Orthorhombic PtAg3HgCu3 from first principles

PtAg3HgCu3 was derived from NiAu4Cu3 (Pmmm) by replacing Ni by Pt, then replacing Au by Hg, then replacing 75% of the Hg by Ag in an ordered pattern.

Structure relaxed by r2SCAN in our DFT code. Also run on that structure: the hybrid HSE06 (our DFT code). Relaxed separately: PBEsol (our DFT code).

Computing times, on virtual CPUs of a shared AMD EPYC server
Method | k-points | One run
r2SCAN (our DFT code) | 11×9×5 | 1.9 min on 1 CPU
r2SCAN (VASP) | 11×9×5 | not given
PBEsol (our DFT code) | 11×9×5 | 56 s on 1 CPU
r2SCAN-L (VASP) | 11×9×5 | not given
r2SCAN+SOC (our DFT code) | 11×9×5 | 2.6 min on 4 CPUs
HSE06 (our DFT code) | 9×7×4 | 62 s on 6 CPUs
One run is the wall time to compute the 8-atom cell from scratch, at fixed geometry with those k-points, plus any analysis of its bands, orbitals and charges, which differs between methods.

The cell's proportions changed by 23% as it relaxed. HSE06 tends to make a metal's bands too wide and its moments too large, so a GGA is often nearer to measurement. The density of states is a broadened average over interpolated bands, and can be 20% or more from the value at the Fermi level itself.

data_PtAg3HgCu3
_symmetry_space_group_name_H-M 'Pmmm'
_symmetry_Int_Tables_number 47
_cell_length_a 3.929
_cell_length_b 4.005
_cell_length_c 7.793
_cell_angle_alpha 90
_cell_angle_beta 90
_cell_angle_gamma 90
loop_
_atom_site_label
_atom_site_fract_x
_atom_site_fract_y
_atom_site_fract_z
Pt1 0 0 0
Cu1 0 0 0.5
Cu2 0 0.5 0.2408
Ag1 0.5 0.5 0
Hg1 0.5 0.5 0.5
Ag2 0.5 0 0.2523

Property | Method and value
Formation energy (eV/atom) | r2SCAN gives 0.072, PBEsol gives 0.057
Volume per atom (Å³) | r2SCAN gives 15.33, PBEsol gives 14.92
Bulk modulus (GPa) | PBEsol gives 144
Density of states within 0.4 eV of E_F (states/eV per atom) | r2SCAN gives 0.26, HSE06 gives 0.22, PBEsol gives 0.27
Shear modulus (GPa) | PBEsol gives 45
Debye temperature from elasticity (K) | PBEsol gives 256

It has no band gap in r2SCAN. It has none in HSE06 either. The machine-learned potential SevenNet-0 disagrees on the shear modulus, giving 25 GPa.

At 0 K, PBEsol finds no imaginary vibration at the zone centre, though the machine-learned potential SevenNet-0 finds a vibration that is very soft or unstable. In r2SCAN it is unstable against its elements.